Tetragonal In2MnZrTe4 from first principles

This crystal was built from In2MnSnTe4 (I-42m; itself made from Tl2MnSnTe4 by substitution) by replacing Sn by Zr.

The geometry is from PBEsol (VASP, 500 eV cutoff) under symmetry constraints. Values from the machine-learned potential PET-OMat-S follow a separate relaxation.

Computing times, on virtual CPUs of a shared server
Method | k-points | One run
PBEsol (VASP) | 5×4×4 | 6.1 min on 16 CPUs
PET-OMat-S | n/a | under 1 s on 1 CPU
One run is the wall time to compute the 16-atom cell from scratch, at fixed geometry with those k-points, plus any analysis of its bands, orbitals and charges, which differs between methods.

A machine-learned potential finds that this structure, once disturbed, distorts and gains at least 7 meV per atom. Spin-orbit coupling is left out of the properties listed below, though the crystal holds Te. The formation energy's elemental references include antiferromagnetic fcc Mn. Bulk In2MnZrTe4 was computed with one antiparallel order, which can lower its symmetry. At its relaxed geometry under PBEsol, the parallel order ends about 35 meV per magnetic atom higher, and no other order was tried.

The crystal is tetragonal, I-42m (No. 121), with a = 8.318 Å, c = 6.816 Å. Its sites are Mn 2b (0, 0, 1/2); In 4c (0, 1/2, 0); Zr 2a (0, 0, 0); Te 8i (0.181, 0.181, 0.258). Mn has 4 Te at 2.69 Å.

Property | PBEsol | PET-OMat-S
Band gap (eV) | 0.14 | n/a
Formation energy (eV/atom) | −0.270 | −0.363
Volume per atom (Å³) | 29.48 | 32.69

At 0 K, PET-OMat-S finds a vibration that is very soft or unstable.